Relaxed structures: HfMoC

In HfMoC, every Hf atom was replaced by Ti or Cr. Each began in the structure of HfMoC, and the atoms and the lattice relaxed within its symmetry.

CrMoC (P3m1), held on the lattice of HfMoC, spin-polarized, relaxed in PBE (GPAW):
{"group": "P3m1", "cell": {"a": 3.138, "c": 5.007}, "sites": [["C", "1a", 0, 0, 0.9851], ["Cr", "1c", "2/3", "1/3", 0.7913], ["Mo", "1b", "1/3", "2/3", 0.2236]]}
